Relaxed structures: Ag2CuSbTe4

A uniaxial stress strained Ag2CuSbTe4 along [100]. Positive strain is tensile. Indices refer to the conventional cell of the ordered crystal (I-42m). The atoms and the rest of the lattice relaxed, so that the only stress is the imposed one.

Ag2CuSbTe4 (I-42m), relaxed in HSE06 (our DFT code):
{"group": "I-42m", "cell": {"a": 6.24, "c": 12.98}, "sites": [["Ag", "4d", 0, 0.5, 0.25], ["Cu", "2a", 0, 0, 0], ["Sb", "2b", 0, 0, 0.5], ["Te", "8i", 0.2401, 0.2401, 0.8796]]}

Ag2CuSbTe4 (I-42m), relaxed in LDA (CP2K):
{"group": "I-42m", "cell": {"a": 6.197, "c": 12.532}, "sites": [["Ag", "4d", 0, 0.5, 0.25], ["Cu", "2a", 0, 0, 0], ["Sb", "2b", 0, 0, 0.5], ["Te", "8i", 0.2274, 0.2274, 0.8754]]}

Ag2CuSbTe4 (I-42m), -1% uniaxial strain along [100], relaxed in r2SCAN (our DFT code):
{"group": "I222", "cell": {"a": 6.168, "b": 6.255, "c": 12.964}, "sites": [["Ag", "4j", 0, 0.5, 0.2498], ["Cu", "2a", 0, 0, 0], ["Sb", "2c", 0, 0, 0.5], ["Te", "8k", 0.2313, 0.2315, 0.8781]]}

Ag2CuSbTe4 (I-42m), -1% uniaxial strain along [100], relaxed in PBEsol (our DFT code):
{"group": "I222", "cell": {"a": 6.138, "b": 6.224, "c": 12.664}, "sites": [["Ag", "4j", 0, 0.5, 0.2499], ["Cu", "2a", 0, 0, 0], ["Sb", "2c", 0, 0, 0.5], ["Te", "8k", 0.2275, 0.228, 0.8758]]}

Ag2CuSbTe4 (I-42m), -1% uniaxial strain along [100], relaxed in r2SCAN+rVV10 (our DFT code):
{"group": "I222", "cell": {"a": 6.129, "b": 6.217, "c": 12.877}, "sites": [["Ag", "4j", 0, 0.5, 0.25], ["Cu", "2a", 0, 0, 0], ["Sb", "2c", 0, 0, 0.5], ["Te", "8k", 0.2307, 0.2312, 0.8777]]}

Ag2CuSbTe4 (I-42m), -1% uniaxial strain along [100], relaxed in HSE06 (our DFT code):
{"group": "I222", "cell": {"a": 6.177, "b": 6.265, "c": 13.029}, "sites": [["Ag", "4j", 0, 0.5, 0.2503], ["Cu", "2a", 0, 0, 0], ["Sb", "2c", 0, 0, 0.5], ["Te", "8k", 0.2394, 0.2403, 0.8797]]}

Ag2CuSbTe4 (I-42m), +1% uniaxial strain along [100], relaxed in r2SCAN (our DFT code):
{"group": "I222", "cell": {"a": 6.206, "b": 6.292, "c": 12.854}, "sites": [["Ag", "4j", 0, 0.5, 0.2499], ["Cu", "2a", 0, 0, 0], ["Sb", "2c", 0, 0, 0.5], ["Te", "8k", 0.2314, 0.2319, 0.1221]]}

Ag2CuSbTe4 (I-42m), +1% uniaxial strain along [100], relaxed in PBEsol (our DFT code):
{"group": "I222", "cell": {"a": 6.177, "b": 6.262, "c": 12.547}, "sites": [["Ag", "4j", 0, 0.5, 0.2499], ["Cu", "2a", 0, 0, 0], ["Sb", "2c", 0, 0, 0.5], ["Te", "8k", 0.2277, 0.2282, 0.1244]]}

Ag2CuSbTe4 (I-42m), +1% uniaxial strain along [100], relaxed in r2SCAN+rVV10 (our DFT code):
{"group": "I222", "cell": {"a": 6.168, "b": 6.253, "c": 12.764}, "sites": [["Ag", "4j", 0, 0.5, 0.2499], ["Cu", "2a", 0, 0, 0], ["Sb", "2c", 0, 0, 0.5], ["Te", "8k", 0.2308, 0.2313, 0.1225]]}

Ag2CuSbTe4 (I-42m), +1% uniaxial strain along [100], relaxed in HSE06 (our DFT code):
{"group": "I222", "cell": {"a": 6.216, "b": 6.302, "c": 12.932}, "sites": [["Ag", "4j", 0, 0.5, 0.2504], ["Cu", "2a", 0, 0, 0], ["Sb", "2c", 0, 0, 0.5], ["Te", "8k", 0.2398, 0.2408, 0.1205]]}

Ag2CuSbTe4 (I-42m), +2% uniaxial strain along [100], relaxed in r2SCAN (our DFT code):
{"group": "I222", "cell": {"a": 6.182, "b": 6.355, "c": 12.8}, "sites": [["Ag", "4j", 0, 0.5, 0.2499], ["Cu", "2a", 0, 0, 0], ["Sb", "2c", 0, 0, 0.5], ["Te", "8k", 0.2312, 0.2322, 0.1222]]}

Ag2CuSbTe4 (I-42m), +2% uniaxial strain along [100], relaxed in PBEsol (our DFT code):
{"group": "I222", "cell": {"a": 6.154, "b": 6.324, "c": 12.486}, "sites": [["Ag", "4j", 0, 0.5, 0.2499], ["Cu", "2a", 0, 0, 0], ["Sb", "2c", 0, 0, 0.5], ["Te", "8k", 0.2274, 0.2285, 0.1245]]}

Ag2CuSbTe4 (I-42m), +2% uniaxial strain along [100], relaxed in r2SCAN+rVV10 (our DFT code):
{"group": "I222", "cell": {"a": 6.143, "b": 6.315, "c": 12.709}, "sites": [["Ag", "4j", 0, 0.5, 0.2499], ["Cu", "2a", 0, 0, 0], ["Sb", "2c", 0, 0, 0.5], ["Te", "8k", 0.2306, 0.2316, 0.1226]]}

Ag2CuSbTe4 (I-42m), +2% uniaxial strain along [100], relaxed in HSE06 (our DFT code):
{"group": "I222", "cell": {"a": 6.192, "b": 6.364, "c": 12.883}, "sites": [["Ag", "4j", 0, 0.5, 0.2507], ["Cu", "2a", 0, 0, 0], ["Sb", "2c", 0, 0, 0.5], ["Te", "8k", 0.2397, 0.2416, 0.1206]]}

Ag2CuSbTe4 (I-42m), +2% uniaxial strain along [100], relaxed in LDA (CP2K):
{"group": "I222", "cell": {"a": 6.152, "b": 6.321, "c": 12.413}, "sites": [["Ag", "4j", 0, 0.5, 0.2496], ["Cu", "2a", 0, 0, 0], ["Sb", "2c", 0, 0, 0.5], ["Te", "8k", 0.2272, 0.2279, 0.1248]]}

Ag2CuSbTe4 (I-42m), +2% uniaxial strain along [100], other dimensions held, relaxed in r2SCAN (our DFT code):
{"group": "I222", "cell": {"a": 6.23, "b": 6.355, "c": 12.909}, "sites": [["Ag", "4j", 0, 0.5, 0.2501], ["Cu", "2a", 0, 0, 0], ["Sb", "2c", 0, 0, 0.5], ["Te", "8k", 0.2316, 0.2325, 0.1219]]}

Ag2CuSbTe4 (I-42m), +2% uniaxial strain along [100], other dimensions held, relaxed in PBEsol (our DFT code):
{"group": "I222", "cell": {"a": 6.2, "b": 6.324, "c": 12.605}, "sites": [["Ag", "4j", 0, 0.5, 0.2498], ["Cu", "2a", 0, 0, 0], ["Sb", "2c", 0, 0, 0.5], ["Te", "8k", 0.2279, 0.2286, 0.1243]]}

Ag2CuSbTe4 (I-42m), +2% uniaxial strain along [100], other dimensions held, relaxed in r2SCAN+rVV10 (our DFT code):
{"group": "I222", "cell": {"a": 6.191, "b": 6.315, "c": 12.823}, "sites": [["Ag", "4j", 0, 0.5, 0.25], ["Cu", "2a", 0, 0, 0], ["Sb", "2c", 0, 0, 0.5], ["Te", "8k", 0.2311, 0.2318, 0.1223]]}

Ag2CuSbTe4 (I-42m), +2% uniaxial strain along [100], other dimensions held, relaxed in HSE06 (our DFT code):
{"group": "I222", "cell": {"a": 6.239, "b": 6.364, "c": 12.982}, "sites": [["Ag", "4j", 0, 0.5, 0.2504], ["Cu", "2a", 0, 0, 0], ["Sb", "2c", 0, 0, 0.5], ["Te", "8k", 0.2406, 0.2419, 0.1203]]}
